Cubic ScCuIn from first principles

This crystal was derived from ScZnIn (F-43m) by replacing Zn by Cu.

Method
Structure relaxed by r2SCAN in our DFT code. Relaxed separately: the hybrid HSE06 (our DFT code).

Computing times, on virtual CPUs of a shared AMD EPYC server
Method | k-points | One run
r2SCAN (our DFT code) | 10×10×10 | 22 s on 1 CPU
MS-PBEl (VASP) | 10×10×10 | not given
r2SCAN+rVV10 (VASP) | 10×10×10 | not given
HSE06 (our DFT code) | 8×8×8 | 39 s on 2 CPUs
HSE12s (our DFT code) | 8×8×8 | 44 s on 2 CPUs
One run is the wall time to compute the 3-atom cell from scratch, at fixed geometry with those k-points, plus any analysis of its bands, orbitals and charges, which differs between methods.

The plasma energy is the unscreened one, from the bands' slopes on the Fermi surface, which was sampled on a fine grid of its own, and not on the k-mesh. It is not the plasmon's energy, which is shifted by transitions between bands. Among metals that have been measured, Drude fits to optical data mostly come within 10% of such values for simple and noble metals. They are up to about 40% lower for transition metals and their compounds, and lower still for strongly correlated ones. The resistivity is only the part that phonons cause in a perfect, ordered crystal, by the Boltzmann equation with harmonic phonons and no thermal expansion. ABINIT's is scaled to our DFT code's PBEsol plasma energy. In tests, half of 74 compounds measured 1.1 to 2 times r2SCAN's value, or 1.2 to 2.1 times PBEsol's, in part from their defects. A quarter measured more, carbides often several times as much, and a few about a third less than was computed. HSE06 tends to make a metal's bands too wide and its moments too large, so a GGA is often nearer to measurement.

Structure
The crystal is cubic (F-43m). Its primitive cell in extended XYZ format, in Å:
3
Lattice="0 3.1236 3.1236 3.1236 0 3.1236 3.1236 3.1236 0" pbc="T T T"
Sc 0 0 0
Cu 4.685 4.685 4.685
In 3.124 3.124 3.124

Stability
At 0 K, r2SCAN finds no imaginary vibration in a supercell of 192 atoms.

Properties
Formation energy (eV/atom): r2SCAN gives −0.341, HSE06 gives −0.300
Volume per atom (Å³): r2SCAN gives 20.32, HSE06 gives 20.63
Resistivity from phonons at 300 K (mean over directions), in μΩ cm: r2SCAN gives 45.7
Drude plasma energy (mean over directions), in eV: r2SCAN gives 3.89

It has no band gap in r2SCAN, and the states at the Fermi level are mainly Sc d and In p. It has none in HSE06 or HSE12s either.